Crystal record: Ta4ZnC2P (P-6m2)

Ta4ZnC2P was modelled from Ta4InC2P (P-6m2) by replacing In by Zn.

We optimised the atoms and lattice with plane-wave r2SCAN in our DFT code, keeping the symmetry. For comparison we relaxed it with the hybrid HSE06 (our DFT code).

Computing times, on virtual CPUs of a shared AMD EPYC server
Method | k-points | One run
r2SCAN (our DFT code) | 14×14×3 | 44 s on 1 CPU
MS-B86bl (VASP) | 14×14×3 | not given
LAK (VASP) | 14×14×3 | not given
HSE06 (our DFT code) | 11×11×3 | 69 s on 4 CPUs
HSEsol (our DFT code) | 11×11×3 | 65 s on 4 CPUs
One run is the wall time to compute the 8-atom cell from scratch, at fixed geometry with those k-points, plus any analysis of its bands, orbitals and charges, which differs between methods.

The formation energy's elemental references include diamond-cubic C and orthorhombic P. The resistivity is only the part that phonons cause in a perfect, ordered crystal, by the Boltzmann equation with harmonic phonons and no thermal expansion. In tests, half of 74 compounds measured 1.1 to 2 times r2SCAN's value, or 1.2 to 2.1 times PBEsol's, in part from their defects. A quarter measured more, carbides often several times as much, and a few about a third less than was computed. Spin-orbit coupling is left out, and can matter with Ta: in tests with Ta, W, Re, Ir and Pt, leaving it out put the resistivity 4 to 36% low. The mean over directions is the inverse of the mean conductivity, and is near a polycrystal's value. HSE06 tends to make a metal's bands too wide and its moments too large, so a GGA is often nearer to measurement.

The crystal is hexagonal (P-6m2). Its primitive cell in JSON:
{"lattice_angstrom": [[3.212, 0.0, 0.0], [-1.606, 2.7817, 0.0], [0.0, 0.0, 12.4287]], "species": ["C", "C", "P", "Zn", "Ta", "Ta", "Ta", "Ta"], "fractional": [[0.6667, 0.3333, 0.2621], [0.6667, 0.3333, 0.7379], [0.3333, 0.6667, 0.5], [0.0, 0.0, 0.0], [0.0, 0.0, 0.3616], [0.0, 0.0, 0.6384], [0.3333, 0.6667, 0.1724], [0.3333, 0.6667, 0.8276]]}

Method | Formation energy (eV/atom) | Volume per atom (Å³) | Resistivity from phonons at 300 K (mean over directions), in μΩ cm | Bulk modulus (GPa)
r2SCAN | −0.658 | 13.88 | 33.0 | n/a
HSE06 | −0.702 | 13.88 | n/a | 206

It has no band gap in r2SCAN, and the states at the Fermi level are mainly Ta d. It has none in HSE06 or HSEsol either.

At 0 K, r2SCAN finds no imaginary vibration in a supercell of 400 atoms.